Relaxed structures: La2Zn4GaAl3

One point defect at a time was put into La2Zn4GaAl3: Ga-on-Zn antisite (site 3 of 3); La vacancy. The perfect cell has 30 atoms. Its lattice was held, and the atoms relaxed.

La2Zn4GaAl3 (P-4m2), relaxed in r2SCAN:
{"group": "P-4m2", "cell": {"a": 4.313, "c": 10.656}, "sites": [["Al", "1d", 0, 0, 0.5], ["Al", "2g", 0, 0.5, 0.1297], ["Ga", "1c", 0.5, 0.5, 0.5], ["La", "2g", 0, 0.5, 0.7514], ["Zn", "1a", 0, 0, 0], ["Zn", "1b", 0.5, 0.5, 0], ["Zn", "2g", 0, 0.5, 0.3652]]}

La2Zn4GaAl3 (P-4m2), relaxed in PBEsol:
{"group": "P-4m2", "cell": {"a": 4.274, "c": 10.568}, "sites": [["Al", "1d", 0, 0, 0.5], ["Al", "2g", 0, 0.5, 0.1304], ["Ga", "1c", 0.5, 0.5, 0.5], ["La", "2g", 0, 0.5, 0.7507], ["Zn", "1a", 0, 0, 0], ["Zn", "1b", 0.5, 0.5, 0], ["Zn", "2g", 0, 0.5, 0.3651]]}

La2Zn4GaAl3 (P-4m2), relaxed in r2SCAN+D3(BJ):
{"group": "P-4m2", "cell": {"a": 4.284, "c": 10.595}, "sites": [["Al", "1d", 0, 0, 0.5], ["Al", "2g", 0, 0.5, 0.1298], ["Ga", "1c", 0.5, 0.5, 0.5], ["La", "2g", 0, 0.5, 0.7513], ["Zn", "1a", 0, 0, 0], ["Zn", "1b", 0.5, 0.5, 0], ["Zn", "2g", 0, 0.5, 0.3651]]}

A neutral Ga-on-Zn antisite (site 3 of 3) in La2Zn4GaAl3 (P-4m2), 30-atom cell, relaxed in r2SCAN:
30
Lattice="-4.3128 -4.3128 0 -8.6257 4.3128 0 0 0 -10.6558" pbc="T T T"
Zn -4.307 -4.286 -10.653
Zn -2.184 -2.163 -10.652
Zn -8.632 -0.027 -10.653
Zn -6.442 2.163 -10.652
Al -10.782 0 -9.263
Al -6.471 0.001 -9.276
Al -2.155 -0.001 -9.276
La -4.318 -2.15 -8.011
La -8.626 2.156 -8.011
La -4.308 2.15 -8.011
Zn -10.782 0 -6.76
Zn -6.467 -0.005 -6.77
Zn -2.159 0.005 -6.77
Al -4.318 -4.294 -5.342
Ga -6.469 -2.156 -5.33
Ga -2.18 -2.151 -5.348
Al -8.62 -0.019 -5.342
Al -4.313 0 -5.33
Ga -6.446 2.151 -5.348
Zn -4.323 -2.147 -3.889
Zn -4.302 2.147 -3.889
Ga -8.626 2.156 -3.861
La -10.782 0 -2.651
La -6.474 0.006 -2.651
La -2.151 -0.006 -2.651
Al -4.322 -2.147 -1.392
Al -4.304 2.147 -1.392
Al -8.626 2.156 -1.318
Zn -6.469 -2.156 0
Zn -4.313 0 0

A neutral Ga-on-Zn antisite (site 3 of 3) in La2Zn4GaAl3 (P-4m2), 30-atom cell, relaxed in PBEsol:
30
Lattice="-4.2744 -4.2744 0 -8.5488 4.2745 0 0 0 -10.5676" pbc="T T T"
Zn -4.268 -4.236 -10.563
Zn -2.176 -2.144 -10.562
Zn -8.556 -0.038 -10.563
Zn -6.373 2.144 -10.562
Al -10.686 0 -9.178
Al -6.413 0.001 -9.192
Al -2.136 -0.001 -9.192
La -4.279 -2.132 -7.934
La -8.549 2.137 -7.944
La -4.27 2.132 -7.934
Zn -10.686 0 -6.705
Zn -6.41 -0.004 -6.716
Zn -2.139 0.004 -6.716
Al -4.279 -4.26 -5.299
Ga -6.412 -2.137 -5.288
Ga -2.155 -2.132 -5.304
Al -8.544 -0.014 -5.299
Al -4.274 0 -5.288
Ga -6.394 2.132 -5.304
Zn -4.283 -2.129 -3.862
Zn -4.266 2.129 -3.862
Ga -8.549 2.137 -3.813
La -10.686 0 -2.636
La -6.419 0.008 -2.64
La -2.13 -0.008 -2.64
Al -4.287 -2.124 -1.395
Al -4.262 2.124 -1.395
Al -8.549 2.137 -1.292
Zn -6.412 -2.137 -0.001
Zn -4.274 0 0

A neutral La vacancy in La2Zn4GaAl3 (P-4m2), 30-atom cell, relaxed in r2SCAN:
29
Lattice="-4.3128 -4.3128 0 -8.6257 4.3128 0 0 0 -10.6558" pbc="T T T"
Zn -6.469 -2.156 -10.618
Zn -4.313 0 -10.62
Al -2.08 -0.073 -9.285
Al -6.546 0.073 -9.285
Al -10.782 0 -9.196
La -4.303 -2.163 -7.993
La -8.636 -2.15 -7.993
Zn -6.478 0.018 -6.775
Zn -2.148 -0.018 -6.775
Zn -10.782 0 -6.728
Ga -6.469 -2.156 -5.345
Al -8.617 0.041 -5.341
Al -4.313 0 -5.335
Ga -10.767 2.161 -5.32
Ga -6.484 2.152 -5.32
Al -8.635 4.272 -5.341
Zn -8.612 -2.153 -3.909
Zn -4.327 -2.16 -3.909
Zn -8.626 2.156 -3.84
La -10.782 0 -2.656
La -6.482 0.016 -2.649
La -2.144 -0.016 -2.649
Al -4.358 -2.113 -1.419
Al -4.267 2.113 -1.419
Al -8.626 2.156 -1.326
Zn -8.69 -0.061 -0.033
Zn -12.874 0.061 -0.033
Zn -10.842 2.092 -0.034
Zn -6.409 2.22 -0.034

A neutral La vacancy in La2Zn4GaAl3 (P-4m2), 30-atom cell, relaxed in PBEsol:
29
Lattice="-4.2744 -4.2744 0 -8.5488 4.2745 0 0 0 -10.5676" pbc="T T T"
Zn -6.412 -2.137 -10.519
Zn -4.274 0 -10.521
Al -2.052 -0.081 -9.206
Al -6.497 0.081 -9.206
Al -10.686 0 -9.102
La -4.27 -2.137 -7.922
La -4.278 2.137 -7.922
Zn -10.686 0 -6.664
Zn -6.418 0.018 -6.723
Zn -2.131 -0.018 -6.723
Ga -6.412 -2.137 -5.304
Ga -2.132 -2.129 -5.272
Al -8.535 0.029 -5.29
Al -4.274 0 -5.289
Ga -6.417 2.129 -5.272
Al -8.563 4.246 -5.29
Zn -8.53 -2.138 -3.871
Zn -4.293 -2.137 -3.871
Zn -8.549 2.137 -3.812
La -10.686 0 -2.649
La -6.425 0.018 -2.634
La -2.123 -0.018 -2.634
Al -4.327 -2.086 -1.413
Al -4.222 2.086 -1.413
Al -8.549 2.137 -1.327
Zn -8.622 -0.063 -0.04
Zn -12.75 0.063 -0.04
Zn -10.748 2.065 -0.041
Zn -6.349 2.21 -0.041

A neutral La vacancy in La2Zn4GaAl3 (P-4m2), 30-atom cell, relaxed in r2SCAN+D3(BJ):
29
Lattice="-4.2841 -4.2841 0 -8.5683 4.2841 0 0 0 -10.5952" pbc="T T T"
Zn -6.426 -2.142 -10.555
Zn -4.284 0 -10.556
Al -2.06 -0.078 -9.231
Al -6.508 0.078 -9.231
Al -10.71 0 -9.136
La -8.577 -2.136 -7.948
La -4.275 -2.148 -7.948
Zn -10.71 0 -6.688
Zn -6.435 0.02 -6.739
Zn -2.133 -0.02 -6.739
Ga -6.426 -2.142 -5.316
Al -8.558 0.043 -5.313
Al -4.284 0 -5.305
Ga -10.694 2.148 -5.292
Ga -6.443 2.136 -5.292
Al -8.578 4.241 -5.313
Zn -8.555 -2.138 -3.886
Zn -4.298 -2.146 -3.886
Zn -8.568 2.142 -3.818
La -10.71 0 -2.646
La -6.439 0.016 -2.635
La -2.13 -0.016 -2.635
Al -4.328 -2.099 -1.41
Al -4.24 2.099 -1.41
Al -8.568 2.142 -1.322
Zn -8.637 -0.056 -0.032
Zn -12.784 0.056 -0.032
Zn -10.766 2.074 -0.032
Zn -6.371 2.21 -0.032
